Relaxed structures from a DFT study of interstitial P in HfZrO4 (Cmmm)

They can include metastable forms and reference structures, such as a clean host or a free molecule. Learned potentials proposed many of the starting structures, and made any amorphous part.

A periodic cell (Hf12O48PZr12, charge -4, atomic moments summing to 0.7 μB), relaxed in r2SCAN:
73
Lattice="6.855 -6.8707 0 -6.855 -6.8707 0 0 0 -9.7154" pbc="T T T"
O 2.103 -6.924 -9.663
O 1.274 -3.362 -9.663
O 1.243 -10.359 -9.636
O -4.72 -6.799 -9.638
O -0.071 -12.376 -8.098
Zr -0.177 -10.297 -8.098
O -3.43 -8.961 -8.098
O 3.39 -9.007 -8.098
O -0.048 -8.194 -8.098
Zr -3.303 -6.858 -8.097
Zr 3.467 -6.883 -8.099
O -0.08 -5.525 -8.097
O -3.405 -4.78 -8.098
O 3.457 -4.761 -8.098
Zr -0.089 -3.403 -8.097
O -0.013 -1.278 -8.097
O 1.243 -10.358 -6.559
O -4.72 -6.795 -6.56
Hf 0.035 -13.696 -6.477
Hf 3.342 -10.332 -6.479
Hf 0.058 -6.87 -6.464
O 2.103 -6.924 -6.533
O 1.275 -3.362 -6.534
Hf 3.319 -3.415 -6.465
O -1.41 -10.25 -6.416
O 4.809 -6.951 -6.442
O -2.068 -6.909 -6.416
O -1.431 -3.333 -6.439
O 2.995 -9.068 -4.975
O 0.115 -5.46 -5.045
O 3.26 -4.826 -5.047
O 0.395 -1.22 -4.977
O -0.016 -12.346 -4.887
Zr 0.033 -10.16 -4.854
Zr -3.51 -6.998 -4.856
O -3.459 -4.813 -4.889
O -3.454 -9.066 -4.809
O -0.021 -8.092 -4.809
Zr 3.458 -6.991 -4.768
Zr -0.078 -3.293 -4.766
Hf -0.06 -13.595 -3.238
O 1.334 -10.385 -3.241
O -1.335 -10.239 -3.24
P 5.118 -8.572 -3.243
O -2.14 -6.918 -3.242
O -4.808 -6.773 -3.238
O 1.982 -6.737 -3.241
Hf -0.122 -6.417 -3.24
O 4.58 -5.902 -3.24
O -1.214 -4.376 -3.24
Hf 3.504 -3.874 -3.24
Hf -3.403 -3.562 -3.242
O 1.395 -3.556 -3.239
O -3.453 -9.066 -1.671
O -0.022 -8.091 -1.671
Zr 3.458 -6.991 -1.714
Zr -0.08 -3.292 -1.715
O -0.016 -12.345 -1.591
Zr 0.035 -10.16 -1.627
Zr -3.504 -6.997 -1.625
O -3.459 -4.812 -1.592
O 2.991 -9.067 -1.505
O 0.386 -1.219 -1.504
O 0.115 -5.461 -1.436
O 3.259 -4.826 -1.432
O -1.409 -10.249 -0.065
O -2.067 -6.906 -0.064
Hf 0.036 -13.696 0
Hf 3.343 -10.331 -0.003
O 4.809 -6.952 -0.04
Hf 0.059 -6.87 -0.015
Hf 3.319 -3.415 -0.015
O -1.431 -3.334 -0.039

A periodic cell (Hf12O48PZr12, charge +5), relaxed in r2SCAN:
73
Lattice="6.855 -6.8707 0 -6.855 -6.8707 0 0 0 -9.7154" pbc="T T T"
O -1.334 -10.319 -9.704
O 1.301 -10.321 -9.698
Hf 3.44 -10.196 -9.703
Hf -0.047 -6.982 -9.7
O -2.116 -6.931 -9.702
O 2.047 -6.904 -9.698
O 4.717 -6.85 -9.701
O -4.829 -6.817 -9.698
Hf 6.797 -6.827 -9.699
O 1.369 -3.473 -9.697
Hf 3.448 -3.525 -9.695
O -1.352 -3.383 -9.702
O -3.361 -4.754 -8.161
Zr 0.005 -10.343 -8.116
O -3.41 -8.971 -8.118
Zr 3.391 -6.868 -8.069
Zr -3.467 -6.833 -8.109
O -0.053 -5.558 -8.147
Zr -0.013 -3.475 -8.134
O -0.011 -1.35 -8.124
O -0.118 -12.431 -8.033
O 3.416 -8.984 -8.04
O -0.062 -8.241 -7.987
O 3.499 -4.72 -8.006
O 1.44 -10.451 -6.622
Hf -3.586 -10.137 -6.57
Hf -3.316 -3.571 -6.564
Hf -0.043 -0.148 -6.554
O -4.834 -6.854 -6.463
O -2.14 -6.841 -6.457
Hf -0.08 -6.742 -6.497
O 1.334 -3.468 -6.466
O -1.319 -3.378 -6.461
O 4.725 -6.986 -6.405
O 2.035 -6.778 -6.438
O -1.282 -10.412 -6.101
O 3.862 -4.814 -4.858
O -0.34 -12.324 -4.839
P -1.483 -11.299 -4.839
Zr 0.912 -9.772 -4.848
O 2.958 -9.105 -4.845
O -3.481 -9.022 -4.841
O 0.02 -8.072 -4.842
Zr 3.325 -7.063 -4.842
Zr -3.484 -6.861 -4.841
O -0.075 -5.481 -4.84
O -3.438 -4.751 -4.842
Zr -0.026 -3.411 -4.844
O 0.029 -1.298 -4.841
O -1.311 -10.431 -3.562
O 4.723 -6.974 -3.281
O -4.836 -6.855 -3.221
O -2.14 -6.846 -3.224
O 2.035 -6.781 -3.248
Hf -0.08 -6.745 -3.185
O 1.332 -3.471 -3.222
O -1.321 -3.38 -3.223
O 1.432 -10.45 -3.074
Hf -3.584 -10.133 -3.108
Hf -3.322 -3.569 -3.123
Hf -0.042 -0.145 -3.13
O -0.06 -8.242 -1.694
O 3.49 -4.718 -1.673
O -0.112 -12.432 -1.648
Zr 0.014 -10.343 -1.567
O -3.421 -8.97 -1.56
O 3.411 -8.981 -1.649
Zr 3.387 -6.864 -1.611
Zr -3.47 -6.83 -1.574
Zr -0.008 -3.474 -1.551
O -0.012 -1.35 -1.56
O -0.05 -5.558 -1.538
O -3.369 -4.752 -1.528

A periodic cell (Hf12O48PZr12, charge -1), relaxed in r2SCAN:
73
Lattice="6.855 -6.8707 0 -6.855 -6.8707 0 0 0 -9.7154" pbc="T T T"
O -1.358 -10.284 -9.664
Hf 3.386 -10.201 -9.669
Hf -6.796 -6.869 -9.694
Hf 0.025 -6.83 -9.708
O -1.365 -3.433 -9.701
O 1.341 -3.417 -9.701
Hf 3.404 -3.437 -9.678
O 1.357 -9.953 -9.618
O 4.786 -7.014 -9.613
O -4.704 -7.294 -9.549
O 0.067 -12.388 -8.109
Zr 0.029 -10.259 -8.091
O -0.053 -8.133 -8.065
Zr -3.367 -6.915 -8.094
Zr 3.425 -6.895 -8.082
O 0.028 -5.512 -8.103
O -3.484 -4.778 -8.149
O 3.42 -4.792 -8.113
Zr 0.003 -3.397 -8.08
O -3.324 -9.043 -8.033
O 3.469 -9.01 -8.009
O -0.018 -1.314 -8.033
Hf 0.032 -13.694 -6.467
O -1.32 -10.344 -6.468
O 1.363 -10.284 -6.468
O -4.736 -6.863 -6.466
O 2.077 -6.888 -6.466
O -2.045 -6.825 -6.468
Hf 0.013 -6.822 -6.465
O 4.79 -6.798 -6.468
Hf -3.423 -3.539 -6.466
O -1.347 -3.513 -6.467
Hf 3.466 -3.494 -6.467
O 1.36 -3.44 -6.466
O -3.323 -9.043 -4.9
O 3.47 -9.011 -4.921
O -0.055 -8.134 -4.867
Zr 3.428 -6.896 -4.852
Zr 0 -3.396 -4.852
O -0.019 -1.314 -4.9
O 0.068 -12.387 -4.824
Zr 0.026 -10.259 -4.849
Zr -3.364 -6.917 -4.84
O 0.027 -5.51 -4.83
O -3.486 -4.779 -4.784
O 3.42 -4.793 -4.822
O -4.705 -7.296 -3.387
O -1.36 -10.286 -3.27
Hf 3.384 -10.205 -3.265
O 1.351 -9.955 -3.316
O 4.785 -7.01 -3.321
Hf 3.402 -3.441 -3.255
Hf -6.796 -6.867 -3.238
O 2.119 -6.875 -3.198
O -2.081 -6.834 -3.171
Hf 0.025 -6.827 -3.227
O -1.367 -3.435 -3.23
O 1.339 -3.418 -3.232
O -0.659 -12.542 -1.609
P 1.226 -12.148 -1.604
Zr -0.142 -10.165 -1.612
O -3.351 -9.04 -1.61
O 3.507 -8.974 -1.611
O -0.022 -8.122 -1.611
Zr -3.55 -6.99 -1.61
Zr 3.596 -6.835 -1.61
O 0.031 -5.509 -1.609
O -3.636 -4.762 -1.606
O 3.434 -4.759 -1.608
Zr -0.039 -3.412 -1.608
O 0.043 -1.336 -1.608
O 2.12 -6.875 -0.021
O -2.08 -6.836 -0.047

A periodic cell (Hf12O48PZr12, charge -3), relaxed in r2SCAN:
73
Lattice="6.855 -6.8707 0 -6.855 -6.8707 0 0 0 -9.7154" pbc="T T T"
O -1.394 -10.299 -9.688
O 4.828 -6.848 -9.687
O 1.284 -10.693 -9.608
O 2.149 -6.47 -9.611
O -2.023 -6.668 -9.52
O -1.401 -3.618 -9.522
O 3.349 -8.92 -8.163
O 0.083 -8.233 -8.162
Zr -0.007 -10.364 -8.103
O -3.467 -8.927 -8.148
Zr -3.469 -6.779 -8.104
Zr 3.44 -6.79 -8.102
Zr 0.042 -3.501 -8.101
O 0.042 -1.355 -8.149
O -0.038 -12.482 -8.034
O 0.05 -5.593 -8.041
O -3.472 -4.69 -8.041
O 3.469 -4.671 -8.037
O 1.33 -10.279 -6.478
Hf -3.404 -10.169 -6.479
O -1.355 -10.248 -6.481
Hf 3.428 -10.214 -6.479
O -4.797 -6.868 -6.473
O -2.075 -6.924 -6.479
Hf 0.003 -6.938 -6.476
O 2.101 -6.875 -6.478
O 4.787 -6.906 -6.482
O -1.349 -3.358 -6.479
O 1.374 -3.415 -6.475
Hf -0.02 -0.114 -6.477
O -0.056 -12.484 -4.928
Zr -0.009 -10.365 -4.851
Zr 3.439 -6.79 -4.852
O 0.044 -5.591 -4.922
O -3.468 -4.69 -4.92
O 3.485 -4.671 -4.928
O -3.465 -8.93 -4.807
O 3.354 -8.92 -4.806
O 0.079 -8.235 -4.804
Zr -3.461 -6.783 -4.847
Zr 0.041 -3.502 -4.846
O 0.045 -1.353 -4.808
O 1.281 -10.73 -3.359
O -2.017 -6.68 -3.427
O 2.151 -6.423 -3.355
O -1.405 -3.599 -3.427
O -1.394 -10.301 -3.262
O 4.825 -6.856 -3.264
Hf 3.337 -10.27 -3.198
O -4.688 -6.857 -3.188
Hf 0.095 -6.886 -3.197
Hf -6.737 -6.83 -3.238
Hf 3.315 -3.457 -3.239
O 1.266 -3.425 -3.187
P 1.718 -8.582 -1.694
O -0.068 -12.412 -1.617
Zr -0.123 -10.284 -1.617
O 4.357 -9.179 -1.602
O -3.471 -8.987 -1.624
O -0.921 -7.967 -1.607
Zr -2.995 -6.95 -1.617
Zr 3.555 -6.876 -1.619
O -0.049 -5.495 -1.62
O -3.37 -4.787 -1.621
O 3.501 -4.742 -1.616
Zr -0.426 -3.334 -1.618
O 0.051 -1.295 -1.622
O -4.687 -6.859 -0.055
O 1.264 -3.423 -0.053
Hf 3.341 -10.274 -0.046
Hf 0.089 -6.876 -0.04
Hf -6.741 -6.837 -0.004
Hf 3.315 -3.446 -0.005

A periodic cell (Hf24O96PZr24, charge -3), relaxed in r2SCAN:
145
Lattice="-13.71 0 0 -6.855 -6.8707 9.7154 -6.855 6.8707 9.7154" pbc="T T T"
Zr -10.204 0.008 1.621
Zr -3.373 -0.011 1.585
O -4.745 -0.053 3.179
Hf -13.71 -0.009 3.236
O -11.617 -0.039 3.225
Hf -6.822 -0.018 3.237
O -15.787 -0.015 3.262
O -8.917 -0.03 3.274
O -6.676 1.389 4.671
O -10.29 2.047 4.836
Zr -6.833 -3.302 4.864
O -10.285 -2.208 4.898
O -3.452 -2.106 4.868
O -13.688 -1.331 4.868
O -6.853 -1.227 4.899
Zr -10.305 -0.134 4.865
Zr -3.486 0.002 4.854
O -13.725 1.313 4.857
O -3.434 2.115 4.858
Hf -10.173 -3.879 6.475
O -12.321 -3.535 6.475
Hf -17.106 -3.444 6.474
O -15.025 -3.42 6.474
O -8.184 -3.377 6.474
O -5.49 -3.418 6.475
O -8.954 -0.058 6.475
O -15.823 -0.016 6.474
Hf -13.742 0.008 6.475
O -11.649 -0.019 6.474
O -4.817 0.099 6.474
Hf -6.965 0.44 6.475
O -7.987 2.487 6.476
O -12.362 3.326 6.474
Hf -10.263 3.305 6.474
Hf -17.136 3.44 6.474
O -15.043 3.433 6.474
O -5.495 3.475 6.475
O -6.854 -1.227 8.05
Zr -6.915 3.548 8.049
O -13.704 -5.551 8.092
O -6.848 -5.484 8.112
O -17.122 -4.749 8.092
Zr -13.652 -3.439 8.094
Zr -6.835 -3.301 8.084
O -10.284 -2.209 8.05
O -17.16 -2.105 8.08
O -13.688 -1.331 8.081
Zr -10.304 -0.134 8.084
Zr -17.195 0.002 8.094
O -13.726 1.313 8.092
O -10.292 2.047 8.112
O -17.143 2.115 8.091
Zr -13.674 3.438 8.098
O -17.142 4.767 8.089
O -13.706 5.538 8.09
O -10.674 4.674 8.217
O -6.458 5.631 8.219
O -10.468 -4.824 8.283
O -6.674 1.389 8.278
Hf -20.501 -6.83 9.707
O -19.232 -3.398 9.724
Hf -17.138 -3.426 9.713
O -15.061 -3.421 9.688
Hf -10.316 -3.416 9.712
O -8.22 -3.406 9.676
Hf -20.533 -0.017 9.712
O -15.788 -0.015 9.688
Hf -13.711 -0.01 9.713
O -11.617 -0.041 9.724
O -8.918 -0.03 9.676
O -19.245 3.45 9.729
Hf -17.181 3.432 9.709
O -15.08 3.447 9.687
Hf -10.345 3.395 9.706
O -8.249 3.506 9.668
O -8.888 6.8 9.668
O -11.603 6.853 9.731
O -18.423 -6.753 9.779
O -12.394 -3.381 9.77
O -18.455 -0.053 9.768
O -12.424 3.319 9.78
O -13.739 -5.542 11.316
O -17.101 -4.767 11.301
O -10.254 -4.765 11.349
Zr -20.641 -3.443 11.33
O -17.13 -2.127 11.333
O -13.718 -1.309 11.334
Zr -10.209 0.007 11.33
O -20.593 1.329 11.349
O -13.745 1.332 11.3
O -17.109 2.107 11.315
Zr -20.618 3.446 11.301
Zr -13.789 3.427 11.335
O -10.274 4.743 11.331
O -17.129 4.768 11.3
O -13.719 5.538 11.302
O -20.573 5.562 11.331
O -20.601 -5.539 11.364
Zr -13.763 -3.425 11.364
O -10.276 -2.103 11.365
O -20.572 -1.333 11.362
Zr -17.087 -0.01 11.364
O -10.248 2.103 11.363
O -19.278 -3.553 12.884
O -12.391 -3.422 12.935
O -18.458 -0.016 12.934
O -11.57 0.12 12.885
Hf -10.283 3.443 12.95
O -19.248 3.49 12.895
O -12.376 3.474 12.941
Hf -17.201 -3.476 12.958
O -21.936 -3.424 12.977
O -15.104 -3.365 12.996
Hf -10.326 -3.439 12.955
O -15.744 -0.07 12.995
O -22.621 -0.013 12.976
Hf -20.522 0.001 12.955
Hf -13.648 0.04 12.958
O -21.916 3.449 12.976
Hf -17.171 3.455 12.953
O -15.075 3.463 12.989
O -17.53 -2.196 14.447
O -13.313 -1.241 14.444
O -17.324 2.047 14.383
Zr -20.53 -3.433 14.564
Zr -13.769 -3.324 14.615
O -10.287 -2.104 14.575
O -20.56 -1.333 14.575
Zr -17.078 -0.109 14.616
Zr -10.314 -0.005 14.563
O -20.559 1.32 14.572
O -13.702 1.387 14.554
O -23.976 2.121 14.572
Zr -20.507 3.433 14.57
P -15.423 -1.71 16.187
O -22.659 0.001 16.189
Hf -20.566 -0.006 16.19
O -18.5 -0.043 16.19
Hf -13.716 0.13 16.191
O -11.628 0.107 16.19
O -16.02 0.958 16.19
Zr -17.079 -0.109 17.764
Zr -24.023 -0.003 17.815
O -22.622 -0.013 19.403
Hf -20.52 0.002 19.425

A periodic cell (Hf24O96PZr24, charge -1), relaxed in r2SCAN:
145
Lattice="-13.71 0 0 -6.855 -6.8707 9.7154 -6.855 6.8707 9.7154" pbc="T T T"
Hf -0.014 0.002 0.01
O -2.068 0.028 0.055
Zr -10.301 0 1.628
Zr -3.451 -0.01 1.611
O -15.793 0.014 3.231
Hf -13.715 0.021 3.243
O -8.939 0.02 3.243
Hf -6.858 0.012 3.241
O -11.634 0.01 3.262
O -4.775 -0.009 3.251
Zr -13.695 -3.394 4.857
Zr -6.857 -3.431 4.857
O -17.111 -2.112 4.864
O -10.263 -2.109 4.88
O -13.718 -1.299 4.865
O -6.854 -1.321 4.857
Zr -17.13 -0.003 4.857
Zr -10.28 0.011 4.872
O -6.829 1.321 4.862
O -13.706 1.355 4.859
O -17.132 2.11 4.858
O -10.285 2.127 4.906
O -15.042 -3.451 6.477
Hf -10.272 -3.515 6.477
Hf -17.135 -3.444 6.477
O -12.35 -3.426 6.477
O -8.181 -3.429 6.477
O -5.502 -3.428 6.477
O -15.785 0.014 6.477
O -11.633 -0.001 6.477
O -8.923 0.009 6.477
Hf -6.845 0.002 6.477
O -4.764 -0.007 6.477
Hf -13.707 0.051 6.477
Hf -17.149 3.437 6.477
O -15.056 3.394 6.476
O -8.137 3.382 6.477
O -5.498 3.439 6.477
O -12.329 3.585 6.478
Hf -10.166 3.57 6.477
O -10.284 2.127 8.048
O -13.751 -5.524 8.127
O -6.851 -5.547 8.101
O -17.137 -4.76 8.094
Zr -13.695 -3.395 8.097
Zr -6.856 -3.431 8.097
O -17.11 -2.112 8.089
O -10.264 -2.109 8.073
O -13.718 -1.299 8.088
O -6.854 -1.32 8.097
Zr -17.129 -0.003 8.097
Zr -10.28 0.012 8.082
O -6.829 1.321 8.092
O -13.707 1.354 8.095
O -17.131 2.11 8.096
Zr -6.85 3.438 8.117
Zr -13.773 3.492 8.123
O -17.12 4.753 8.104
O -6.851 5.545 8.108
O -10.147 -4.732 8.156
O -9.877 4.701 8.245
O -14.039 5.55 8.19
O -19.191 -3.426 9.699
Hf -17.106 -3.434 9.715
O -15.029 -3.423 9.717
O -12.33 -3.429 9.682
Hf -10.238 -3.414 9.704
O -8.158 -3.405 9.747
O -18.485 -0.009 9.702
O -15.793 0.014 9.724
Hf -13.716 0.021 9.711
O -11.634 0.009 9.691
O -8.939 0.02 9.711
Hf -6.858 0.013 9.712
O -19.191 3.448 9.713
Hf -17.122 3.42 9.729
Hf -10.232 3.392 9.71
O -12.336 3.501 9.667
O -11.644 6.835 9.697
O -18.498 6.857 9.721
Hf -13.738 6.862 9.72
O -15.829 -6.806 9.75
O -8.139 3.317 9.776
O -15.042 3.379 9.758
O -13.676 -5.55 11.337
O -20.518 -5.537 11.34
O -17.15 -4.769 11.306
O -10.305 -4.757 11.325
Zr -20.491 -3.426 11.332
Zr -13.655 -3.442 11.32
O -17.123 -2.123 11.331
O -20.568 -1.32 11.324
O -13.697 -1.32 11.321
Zr -17.162 -0.01 11.344
Zr -10.301 0 11.325
O -20.531 1.322 11.332
O -13.663 1.333 11.33
O -17.161 2.113 11.344
Zr -20.51 3.43 11.35
Zr -13.636 3.445 11.338
O -10.269 4.748 11.339
O -17.119 4.767 11.319
O -20.552 5.552 11.348
O -13.713 5.55 11.345
O -10.265 -2.104 11.35
O -10.295 2.102 11.363
O -14.993 -3.556 12.893
O -21.896 -3.491 12.913
Hf -10.266 -3.45 12.941
Hf -20.595 -0.008 12.947
O -15.78 0.028 12.899
Hf -13.726 0.001 12.944
O -11.645 -0.014 12.947
O -22.684 0.064 12.92
O -15.013 3.465 12.922
Hf -17.086 -3.479 12.96
O -19.19 -3.37 13.002
O -12.336 -3.422 12.956
O -18.5 -0.037 12.974
O -21.885 3.448 12.953
O -19.185 3.443 12.987
O -12.336 3.443 12.972
Hf -10.251 3.437 12.955
Hf -17.093 3.457 12.965
O -16.731 -2.17 14.424
Zr -20.626 -3.378 14.547
O -20.891 -1.318 14.48
O -20.605 1.348 14.541
O -17.002 2.139 14.513
Zr -13.704 -3.433 14.552
O -23.975 -2.118 14.565
O -13.705 -1.327 14.562
Zr -17.109 -0.024 14.564
Zr -10.313 -0.007 14.55
O -13.706 1.323 14.569
O -10.284 2.111 14.576
P -18.689 -1.161 16.195
O -22.725 0.035 16.192
O -15.761 -0.012 16.193
Hf -13.709 0.001 16.193
O -11.641 -0.013 16.193
Hf -20.725 0.148 16.191
O -18.379 0.656 16.192
Zr -24.019 -0.006 17.835
Zr -17.108 -0.023 17.822

A periodic cell (Hf24O96PZr24, charge +1), relaxed in r2SCAN:
145
Lattice="-13.71 0 0 -6.855 -6.8707 9.7154 -6.855 6.8707 9.7154" pbc="T T T"
Zr -10.267 -0.062 1.574
Zr -3.375 -0.058 1.595
O -11.566 -0.09 3.241
Hf -13.629 0.033 3.238
O -8.876 -0.043 3.188
Hf -6.79 0.032 3.234
O -4.73 -0.023 3.24
O -15.729 0.026 3.258
Zr -10.123 -0.224 4.779
Zr -17.107 -0.006 4.845
O -10.355 1.941 4.758
Zr -6.839 -3.416 4.858
O -10.261 -2.229 4.872
O -17.105 -2.114 4.868
O -13.656 -1.306 4.857
O -6.848 -1.296 4.851
O -13.511 1.383 4.948
O -6.881 1.356 4.875
O -3.469 2.098 4.855
Hf -10.251 -3.635 6.456
O -12.328 -3.459 6.479
O -8.185 -3.455 6.473
Hf -17.115 -3.443 6.482
O -15.024 -3.411 6.476
O -5.493 -3.402 6.475
Hf -13.743 -0.065 6.476
O -15.751 0.035 6.48
O -8.901 -0.041 6.478
Hf -6.797 0.021 6.478
O -4.739 -0.002 6.478
O -11.528 0.106 6.477
Hf -11.294 2.213 6.474
Hf -17.25 3.42 6.479
O -15.175 3.397 6.474
O -5.611 3.422 6.466
O -12.607 3.623 6.471
O -8.304 3.769 6.537
P -9.832 4.394 6.684
O -13.501 1.386 8.008
O -13.687 -5.542 8.099
O -6.746 -5.518 8.123
O -17.119 -4.781 8.064
O -10.293 -4.824 8.14
Zr -13.671 -3.446 8.092
Zr -6.841 -3.417 8.091
O -10.266 -2.23 8.075
O -17.107 -2.113 8.077
O -13.658 -1.307 8.095
O -6.853 -1.3 8.1
Zr -17.11 -0.008 8.131
O -6.866 1.351 8.088
O -17.18 2.104 8.098
Zr -13.916 3.506 8.128
O -17.134 4.735 8.09
O -13.738 5.562 8.1
O -6.871 5.584 8.1
Zr -10.129 -0.227 8.174
O -10.37 1.931 8.218
Zr -6.863 3.468 8.156
O -9.995 4.706 8.323
Hf -13.649 -6.857 9.722
Hf -20.522 -6.849 9.717
O -8.882 -6.818 9.735
Hf -17.122 -3.461 9.684
Hf -10.275 -3.526 9.741
O -8.196 -3.458 9.715
O -19.209 -3.408 9.699
O -15.036 -3.439 9.692
O -12.353 -3.441 9.718
O -11.57 -0.108 9.715
Hf -20.499 0.018 9.724
O -18.444 -0.015 9.717
O -15.725 0.035 9.693
Hf -13.637 0.026 9.717
Hf -17.175 3.419 9.728
O -19.244 3.491 9.714
O -12.381 3.467 9.664
O -18.447 6.806 9.694
O -15.746 6.834 9.711
O -11.569 6.804 9.682
O -8.881 -0.056 9.766
Hf -10.316 3.281 9.8
O -8.204 3.335 9.755
O -15.093 3.412 9.781
O -17.155 -4.829 11.232
O -20.481 -5.535 11.346
O -13.639 -5.539 11.322
Zr -20.53 -3.419 11.309
Zr -13.729 -3.419 11.312
O -17.126 -2.161 11.267
O -10.292 -2.165 11.334
O -20.521 -1.313 11.335
O -13.701 -1.302 11.318
O -20.524 1.336 11.334
O -13.598 1.345 11.31
O -17.173 2.066 11.292
O -17.132 4.707 11.346
O -10.257 4.704 11.337
O -13.664 5.562 11.34
O -10.334 -4.807 11.36
Zr -17.09 -0.076 11.387
Zr -10.273 -0.075 11.381
O -10.294 2.049 11.409
Zr -20.579 3.451 11.367
Zr -13.66 3.46 11.354
O -20.546 5.568 11.359
Hf -17.19 -3.556 12.9
O -15.066 -3.563 12.905
O -21.973 -3.463 12.884
Hf -20.496 0.027 12.944
O -15.726 0.122 12.923
Hf -17.121 3.3 12.93
O -15.035 3.41 12.942
O -19.278 -3.452 12.986
Hf -10.346 -3.46 12.956
O -12.415 -3.379 12.992
O -11.595 -0.061 12.973
O -22.61 -0.028 12.952
O -18.446 0.021 12.962
Hf -13.682 0.039 12.95
O -21.893 3.442 12.978
O -19.204 3.42 12.953
Hf -10.26 3.429 12.995
O -12.339 3.474 12.963
O -16.993 -2.035 14.059
Zr -20.773 -3.362 14.521
Zr -13.791 -3.39 14.529
O -17.144 2.039 14.535
O -23.986 -2.135 14.573
O -20.585 -1.305 14.56
O -13.773 -1.283 14.57
Zr -17.035 -0.156 14.642
Zr -23.939 -0.012 14.577
O -20.558 1.334 14.576
O -13.584 1.357 14.552
O -23.972 2.1 14.583
Zr -20.518 3.425 14.583
O -22.607 -0.012 16.19
Hf -20.522 0.019 16.19
O -11.581 -0.03 16.189
O -18.47 0.054 16.202
Hf -13.649 0.069 16.194
O -15.672 0.359 16.202
Zr -23.939 -0.014 17.801
Zr -17.041 -0.037 17.761

A periodic cell (Hf24O96PZr24, charge +3), relaxed in r2SCAN:
145
Lattice="-13.71 0 0 -6.855 -6.8707 9.7154 -6.855 6.8707 9.7154" pbc="T T T"
P -10.798 -0.479 1.618
Zr -3.355 -0.002 1.618
O -11.619 -0.243 2.97
Hf -13.76 -0.02 3.233
O -4.678 -0.02 3.239
Hf -6.669 -0.149 3.323
O -15.766 0.018 3.255
O -8.741 0.179 3.363
O -10.282 -2.068 4.84
O -13.701 -1.341 4.846
O -13.62 1.291 4.829
O -10.368 2.142 4.787
O -17.123 -2.113 4.872
O -6.811 -1.366 4.915
Zr -17.091 0.005 4.901
Zr -10.209 0.047 4.865
O -6.722 1.286 4.865
O -17.142 2.124 4.867
Zr -13.747 3.424 4.871
Zr -6.905 3.361 4.864
O -8.924 0.045 6.433
O -5.54 3.448 6.446
Hf -17.169 3.48 6.444
Hf -17.168 -3.459 6.459
O -15.08 -3.509 6.489
O -8.224 -3.453 6.468
O -12.395 -3.422 6.506
Hf -10.314 -3.39 6.507
O -5.527 -3.446 6.481
O -15.747 0.041 6.479
Hf -13.664 -0.047 6.471
O -11.589 -0.013 6.45
Hf -6.812 0.006 6.512
O -4.739 -0.003 6.493
O -15.079 3.418 6.482
O -12.381 3.424 6.47
Hf -10.313 3.412 6.492
O -8.225 3.36 6.463
O -17.075 -2.066 8.043
O -13.663 5.504 8.036
O -13.578 -5.585 8.086
O -6.766 -5.579 8.122
O -10.287 -4.746 8.085
Zr -13.76 -3.511 8.088
Zr -6.893 -3.445 8.081
O -10.262 -2.098 8.107
O -13.75 -1.363 8.118
O -6.876 -1.333 8.092
Zr -17.103 0.041 8.097
Zr -10.274 0.01 8.105
O -13.677 1.297 8.082
O -6.841 1.313 8.105
O -17.159 2.148 8.075
O -10.306 2.112 8.099
Zr -13.723 3.388 8.089
Zr -6.876 3.417 8.098
O -17.138 4.803 8.11
O -10.268 4.758 8.079
O -6.846 5.531 8.105
O -17.222 -4.728 8.165
O -15.596 -6.694 9.589
Hf -17.159 3.414 9.643
Hf -13.524 6.721 9.629
O -8.911 -6.853 9.697
O -8.212 -3.471 9.722
O -12.372 -3.428 9.681
Hf -10.269 -3.439 9.717
O -19.256 -3.329 9.693
Hf -17.23 -3.238 9.681
Hf -20.562 -0.018 9.724
O -18.466 0.006 9.7
Hf -13.7 0.006 9.697
O -11.623 -0.011 9.705
O -8.933 0.009 9.713
O -15.779 0.066 9.719
O -19.236 3.426 9.706
Hf -10.286 3.441 9.719
O -8.213 3.412 9.707
O -15.082 3.461 9.719
O -12.381 3.457 9.709
O -11.533 6.85 9.712
Hf -6.905 6.851 9.718
O -15.127 -3.705 9.871
O -18.474 6.627 9.983
O -20.536 -5.561 11.334
Zr -15.767 -5.629 11.332
O -13.663 -5.611 11.333
O -10.306 -4.763 11.333
O -17.398 -4.53 11.333
Zr -20.571 -3.446 11.333
Zr -13.549 -3.34 11.333
O -10.311 -2.117 11.334
O -17.102 -1.989 11.334
O -20.582 -1.333 11.333
O -13.734 -1.326 11.334
Zr -10.278 0.009 11.332
Zr -17.138 0.102 11.333
O -20.55 1.308 11.333
O -13.69 1.314 11.333
O -10.308 2.118 11.334
O -17.139 2.203 11.333
Zr -20.577 3.416 11.334
Zr -13.714 3.402 11.334
O -17.331 4.838 11.334
O -10.267 4.766 11.333
O -20.653 5.521 11.333
O -13.691 5.532 11.334
O -15.127 -3.705 12.796
O -21.921 -3.472 12.945
Hf -10.268 -3.439 12.95
Hf -20.562 -0.017 12.942
O -15.778 0.065 12.948
Hf -10.286 3.441 12.948
O -15.083 3.46 12.947
O -12.372 -3.429 12.986
O -19.255 -3.329 12.974
Hf -17.23 -3.239 12.986
O -22.643 0.008 12.954
O -18.466 0.006 12.966
Hf -13.7 0.007 12.97
O -11.623 -0.01 12.96
O -21.923 3.412 12.959
O -19.236 3.426 12.961
Hf -17.158 3.414 13.023
O -12.38 3.459 12.958
O -13.749 -1.363 14.549
O -23.973 -2.098 14.559
O -17.074 -2.066 14.624
O -20.584 -1.334 14.574
Zr -17.105 0.041 14.569
Zr -10.275 0.01 14.561
O -20.552 1.312 14.563
O -13.678 1.297 14.584
O -17.16 2.148 14.591
O -10.305 2.112 14.568
Zr -20.586 3.415 14.569
Zr -13.723 3.389 14.577
O -22.633 0.043 16.234
Hf -20.525 0.003 16.154
O -18.449 -0.003 16.174
O -15.747 0.042 16.187
Hf -13.665 -0.045 16.197
O -11.589 -0.011 16.216
Zr -23.92 0.046 17.802
Zr -17.092 0.005 17.765
